Magnetic moments of Pb2MnO3F (P4/nmm)

The starting structure is that of Sr2FeO3F (P4/nmm), with Fe replaced by Mn, and Sr replaced by Pb.

VASP relaxed the atoms and the lattice in PBE+U, with PBE PAW potentials (O, F, Mn_pv, Pb_d), a 520 eV cutoff, Gaussian smearing of 0.05 eV, U = 3.9 eV on Mn d and 6×6×2 k-points along the computed cell's own vectors. r2SCAN was run once at that geometry, with no U, from the same starting spins. The spins are collinear and spin–orbit coupling is left out, so no moment has an orbital part. An atom's moment is the part within a sphere round it, so the atoms' moments needn't add up to the cell's. In a test, such moments on V to Ni lay typically 0.2 to 0.4 μB from measured ordered moments. In a test, a search of spin orders like the one below ended with antiparallel spins for three in four known antiferromagnets, and with parallel ones for seven in eight ferromagnets.

Computing times, on virtual CPUs of a shared Intel Xeon server
Method | k-points | Work | Runs | Total CPU time
PBE+U (VASP) | 6×6×2 | 1 cell of 14 atoms, relaxed | 7 | 5.1 h
r2SCAN (VASP) | 6×6×2 | 1 cell of 14 atoms, fixed geometry | 1 | 45 min
A total includes any relaxation, mostly from another method's geometry, and further runs for band edges, spin states, other properties or references, whose cells and meshes can differ.

A machine-learned potential finds that the relaxed structure, once disturbed, distorts and gains about 7 meV per atom or more. In a metal, r2SCAN tends to overstate moments. The PBE+U formation energy is against the pure elements, each relaxed by the same method but with no U on Mn. It includes the fitted corrections of Wang et al. (2021) that the Materials Project uses: −0.687 eV for each O, −0.462 eV for each F and −1.668 eV for each Mn. In a test on known compounds, such values lay typically 0.05 eV per atom from measured enthalpies, and over 0.18 in one case of ten. It doesn't show whether the crystal is stable against other compounds.

The crystal is tetragonal, P4/nmm (No. 129, origin choice 1), with a = 3.882 Å, c = 13.904 Å. These and the sites are of the conventional cell, and the computed one has 14 atoms.

Element | Site | Position | Spin moment in PBE+U (μB) | Spin moment in r2SCAN (μB)
O | 4f | 0, 0, 0.2566 | −0.05 | 0.00
O | 2c | 1/2, 0, 0.0806 | 0.03 | 0.06
F | 2c | 1/2, 0, 0.4117 | 0.02 | 0.02
Mn | 2c | 1/2, 0, 0.2369 | 3.89 | 3.75
Pb | 2c | 0, 1/2, 0.0917 | 0.01 | 0.01
Pb | 2c | 0, 1/2, 0.3740 | 0.01 | 0.01

Net spin moment of the 14-atom cell: PBE+U gives 8.00 μB, r2SCAN gives 8.00 μB
Formation energy: PBE+U gives −1.865 eV/atom
Volume: PBE+U gives 14.96 Å³ per atom

In PBE+U the state given has parallel spins, and no gap or one of under 0.1 eV. Its spins started with sizes of 5 μB on Mn. The crystal was first relaxed from a start with parallel spins, and two other patterns of signs were then tried at that geometry. The first state is the one given. The nearest other had antiparallel spins that cancel, and lay within 1 meV per atom of Mn of it, above or below. So small a difference leaves the true order open. The relaxation kept the symmetry of the atoms and their starting spins. Any distortions of under 0.02 Å were then averaged out.